Relaxed structures: CClF3

In CClF3 at 3 GPa, every C atom was replaced by Si, Ge or Sn. Each began in the structure of CClF3, and the atoms and the lattice relaxed at 3 GPa within its symmetry.

CClF3 (Cmc21), at 3 GPa, relaxed in r2SCAN+D3(BJ) (our DFT code) (doubtful):
{"group": "Cmc2_1", "cell": {"a": 6.61, "b": 9.073, "c": 4.37}, "sites": [["C", "4a", 0, 0.3175, 0.4997], ["Cl", "4a", 0, 0.1318, 0.3933], ["F", "4a", 0, 0.3304, 0.8021], ["F", "8b", 0.1627, 0.3849, 0.3897]]}

CClF3 (Cmc21), at 3 GPa, relaxed in rVV10 (VASP):
{"group": "Cmc2_1", "cell": {"a": 6.561, "b": 9.022, "c": 4.381}, "sites": [["C", "4a", 0, 0.3149, 0.499], ["Cl", "4a", 0, 0.1287, 0.3918], ["F", "4a", 0, 0.3293, 0.8078], ["F", "8b", 0.1675, 0.3857, 0.3879]]}

CClF3 (Cmc21), at 3 GPa, relaxed in HSE06+D3 (VASP):
{"group": "Cmc2_1", "cell": {"a": 6.696, "b": 9.095, "c": 4.449}, "sites": [["C", "4a", 0, 0.3143, 0.4989], ["Cl", "4a", 0, 0.1315, 0.3958], ["F", "4a", 0, 0.328, 0.7968], ["F", "8b", 0.161, 0.3825, 0.3915]]}

CClF3 (Cmc21), at 3 GPa, relaxed in LDA (CP2K):
{"group": "Cmc2_1", "cell": {"a": 6.418, "b": 8.855, "c": 4.285}, "sites": [["C", "4a", 0, 0.3168, 0.4998], ["Cl", "4a", 0, 0.1282, 0.3901], ["F", "4a", 0, 0.3302, 0.8094], ["F", "8b", 0.1681, 0.3868, 0.3876]]}

SiClF3 (Cmc21), at 3 GPa, relaxed in r2SCAN+D3(BJ) (our DFT code) (doubtful):
{"group": "Cmc2_1", "cell": {"a": 6.732, "b": 9.682, "c": 4.561}, "sites": [["Cl", "4a", 0, 0.1261, 0.3779], ["F", "4a", 0, 0.3354, 0.8412], ["F", "8b", 0.1878, 0.3984, 0.3784], ["Si", "4a", 0, 0.3221, 0.4985]]}

SiClF3 (Cmc21), at 3 GPa, relaxed in rVV10 (VASP):
{"group": "Cmc2_1", "cell": {"a": 6.718, "b": 9.68, "c": 4.58}, "sites": [["Cl", "4a", 0, 0.1226, 0.377], ["F", "4a", 0, 0.3345, 0.8455], ["F", "8b", 0.1916, 0.3981, 0.377], ["Si", "4a", 0, 0.3199, 0.498]]}

SiClF3 (Cmc21), at 3 GPa, relaxed in HSE06+D3 (VASP):
{"group": "Cmc2_1", "cell": {"a": 6.883, "b": 9.738, "c": 4.635}, "sites": [["Cl", "4a", 0, 0.1237, 0.3807], ["F", "4a", 0, 0.3322, 0.8357], ["F", "8b", 0.1843, 0.3942, 0.3801], ["Si", "4a", 0, 0.3179, 0.4979]]}

SiClF3 (Cmc21), at 3 GPa, relaxed in LDA (CP2K):
{"group": "Cmc2_1", "cell": {"a": 6.546, "b": 9.486, "c": 4.428}, "sites": [["Cl", "4a", 0, 0.1234, 0.3739], ["F", "4a", 0, 0.3356, 0.8514], ["F", "8b", 0.193, 0.4006, 0.3754], ["Si", "4a", 0, 0.3225, 0.4984]]}

GeClF3 (Cmc21), at 3 GPa, relaxed in r2SCAN+D3(BJ) (our DFT code):
{"group": "Cmc2_1", "cell": {"a": 6.842, "b": 9.904, "c": 4.587}, "sites": [["Cl", "4a", 0, 0.119, 0.3712], ["F", "4a", 0, 0.3368, 0.865], ["F", "8b", 0.1997, 0.4018, 0.3714], ["Ge", "4a", 0, 0.3183, 0.4954]]}

GeClF3 (Cmc21), at 3 GPa, relaxed in rVV10 (VASP):
{"group": "Cmc2_1", "cell": {"a": 6.818, "b": 9.932, "c": 4.613}, "sites": [["Cl", "4a", 0, 0.1146, 0.3692], ["F", "4a", 0, 0.3369, 0.8716], ["F", "8b", 0.2057, 0.4015, 0.3694], ["Ge", "4a", 0, 0.3159, 0.495]]}

GeClF3 (Cmc21), at 3 GPa, relaxed in LDA (CP2K):
{"group": "Cmc2_1", "cell": {"a": 6.651, "b": 9.668, "c": 4.506}, "sites": [["Cl", "4a", 0, 0.1162, 0.3695], ["F", "4a", 0, 0.3366, 0.8688], ["F", "8b", 0.2035, 0.4028, 0.37], ["Ge", "4a", 0, 0.3187, 0.4962]]}

SnClF3 (Cmcm), at 3 GPa, relaxed in r2SCAN+D3(BJ) (our DFT code):
{"group": "Cmcm", "cell": {"a": 8.156, "b": 9.943, "c": 4.038}, "sites": [["Cl", "4c", 0, 0.1176, 0.25], ["F", "4c", 0, 0.4104, 0.75], ["F", "8g", 0.2248, 0.3871, 0.25], ["Sn", "4c", 0, 0.3427, 0.25]]}

SnClF3 (Cmcm), at 3 GPa, relaxed in rVV10 (VASP):
{"group": "Cmcm", "cell": {"a": 8.04, "b": 9.959, "c": 4.12}, "sites": [["Cl", "4c", 0, 0.1115, 0.25], ["F", "4c", 0, 0.4102, 0.75], ["F", "8g", 0.2342, 0.3833, 0.25], ["Sn", "4c", 0, 0.3392, 0.25]]}

SnClF3 (Cmcm), at 3 GPa, relaxed in LDA (CP2K):
{"group": "Cmcm", "cell": {"a": 7.808, "b": 9.765, "c": 4.023}, "sites": [["Cl", "4c", 0, 0.1111, 0.25], ["F", "4c", 0, 0.4083, 0.75], ["F", "8g", 0.2321, 0.3865, 0.25], ["Sn", "4c", 0, 0.3379, 0.25]]}
